Relaxed structures: Mg2GeSe4

In Mg2GeSe4 at 1.5 GPa, every Ge atom was replaced by Si or Ti. Each began in the structure of Mg2GeSe4, and the atoms and the lattice relaxed at 1.5 GPa within its symmetry.

Mg2GeSe4 (Fd-3m), at 1.5 GPa, relaxed in PBEsol+U (our DFT code):
{"group": "Fd-3m", "origin": 2, "cell": {"a": 10.769}, "sites": [["Ge", "8b", 0.125, 0.125, 0.625], ["Mg", "16c", 0, 0, 0], ["Se", "32e", 0.0035, 0.0035, 0.2465]]}

Mg2GeSe4 (Fd-3m), at 1.5 GPa, relaxed in r2SCAN+D3(BJ) (our DFT code):
{"group": "Fd-3m", "origin": 2, "cell": {"a": 10.745}, "sites": [["Ge", "8b", 0.125, 0.125, 0.625], ["Mg", "16c", 0, 0, 0], ["Se", "32e", 0.0029, 0.0029, 0.2471]]}

Mg2GeSe4 (Fd-3m), at 1.5 GPa, relaxed in mBEEF (VASP):
{"group": "Fd-3m", "origin": 2, "cell": {"a": 10.812}, "sites": [["Ge", "8b", 0.125, 0.125, 0.625], ["Mg", "16c", 0, 0, 0], ["Se", "32e", 0.0032, 0.0032, 0.2468]]}

Mg2GeSe4 (Fd-3m), at 1.5 GPa, relaxed in HSE12 (VASP):
{"group": "Fd-3m", "origin": 2, "cell": {"a": 10.738}, "sites": [["Ge", "8b", 0.125, 0.125, 0.625], ["Mg", "16c", 0, 0, 0], ["Se", "32e", 0.0022, 0.0022, 0.2478]]}

Mg2GeSe4 (Fd-3m), at 1.5 GPa, relaxed in LDA (SIESTA):
{"group": "Fd-3m", "origin": 2, "cell": {"a": 10.742}, "sites": [["Ge", "8b", 0.125, 0.125, 0.625], ["Mg", "16c", 0, 0, 0], ["Se", "32e", 0.0045, 0.0045, 0.2455]]}

Mg2SiSe4 (Fd-3m), at 1.5 GPa, relaxed in r2SCAN (our DFT code):
{"group": "Fd-3m", "origin": 2, "cell": {"a": 10.672}, "sites": [["Mg", "16c", 0, 0, 0], ["Se", "32e", 0.0006, 0.0006, 0.7494], ["Si", "8b", 0.125, 0.125, 0.625]]}

Mg2SiSe4 (Fd-3m), at 1.5 GPa, relaxed in PBEsol (VASP):
{"group": "Fd-3m", "origin": 2, "cell": {"a": 10.637}, "sites": [["Mg", "16c", 0, 0, 0], ["Se", "32e", 0, 0, 0.75], ["Si", "8b", 0.125, 0.125, 0.625]]}

Mg2SiSe4 (Fd-3m), at 1.5 GPa, relaxed in PBEsol+U (our DFT code):
{"group": "Fd-3m", "origin": 2, "cell": {"a": 10.633}, "sites": [["Mg", "16c", 0, 0, 0], ["Se", "32e", 0.0001, 0.0001, 0.7499], ["Si", "8b", 0.125, 0.125, 0.625]]}

Mg2SiSe4 (Fd-3m), at 1.5 GPa, relaxed in HSE06 (VASP):
{"group": "Fd-3m", "origin": 2, "cell": {"a": 10.649}, "sites": [["Mg", "16c", 0, 0, 0], ["Se", "32e", 0.0006, 0.0006, 0.7494], ["Si", "8b", 0.125, 0.125, 0.625]]}

Mg2SiSe4 (Fd-3m), at 1.5 GPa, relaxed in LDA (SIESTA):
{"group": "Fd-3m", "origin": 2, "cell": {"a": 10.587}, "sites": [["Mg", "16c", 0, 0, 0], ["Se", "32e", 0.0003, 0.0003, 0.2497], ["Si", "8b", 0.125, 0.125, 0.625]]}

Mg2TiSe4 (Fd-3m), at 1.5 GPa, relaxed in r2SCAN (our DFT code):
{"group": "Fd-3m", "origin": 2, "cell": {"a": 10.879}, "sites": [["Mg", "16c", 0, 0, 0], ["Se", "32e", 0.0021, 0.0021, 0.2479], ["Ti", "8b", 0.125, 0.125, 0.625]]}

Mg2TiSe4 (Fd-3m), at 1.5 GPa, relaxed in PBEsol (VASP):
{"group": "Fd-3m", "origin": 2, "cell": {"a": 10.816}, "sites": [["Mg", "16c", 0, 0, 0], ["Se", "32e", 0.0021, 0.0021, 0.2479], ["Ti", "8b", 0.125, 0.125, 0.625]]}

Mg2TiSe4 (Fd-3m), at 1.5 GPa, relaxed in PBEsol+U (our DFT code):
{"group": "Fd-3m", "origin": 2, "cell": {"a": 10.844}, "sites": [["Mg", "16c", 0, 0, 0], ["Se", "32e", 0.0029, 0.0029, 0.2471], ["Ti", "8b", 0.125, 0.125, 0.625]]}

Mg2TiSe4 (Fd-3m), at 1.5 GPa, relaxed in r2SCAN+D3(BJ) (our DFT code):
{"group": "Fd-3m", "origin": 2, "cell": {"a": 10.818}, "sites": [["Mg", "16c", 0, 0, 0], ["Se", "32e", 0.0023, 0.0023, 0.2477], ["Ti", "8b", 0.125, 0.125, 0.625]]}

Mg2TiSe4 (Fd-3m), at 1.5 GPa, relaxed in mBEEF (VASP):
{"group": "Fd-3m", "origin": 2, "cell": {"a": 10.865}, "sites": [["Mg", "16c", 0, 0, 0], ["Se", "32e", 0.0023, 0.0023, 0.2477], ["Ti", "8b", 0.125, 0.125, 0.625]]}

Mg2TiSe4 (Fd-3m), at 1.5 GPa, relaxed in HSE12 (VASP):
{"group": "Fd-3m", "origin": 2, "cell": {"a": 10.824}, "sites": [["Mg", "16c", 0, 0, 0], ["Se", "32e", 0.0019, 0.0019, 0.2481], ["Ti", "8b", 0.125, 0.125, 0.625]]}

Mg2TiSe4 (Fd-3m), at 1.5 GPa, relaxed in HSE06 (VASP):
{"group": "Fd-3m", "origin": 2, "cell": {"a": 10.845}, "sites": [["Mg", "16c", 0, 0, 0], ["Se", "32e", 0.0019, 0.0019, 0.2481], ["Ti", "8b", 0.125, 0.125, 0.625]]}

Mg2TiSe4 (Fd-3m), at 1.5 GPa, relaxed in LDA (SIESTA):
{"group": "Fd-3m", "origin": 2, "cell": {"a": 10.752}, "sites": [["Mg", "16c", 0, 0, 0], ["Se", "32e", 0.002, 0.002, 0.248], ["Ti", "8b", 0.125, 0.125, 0.625]]}
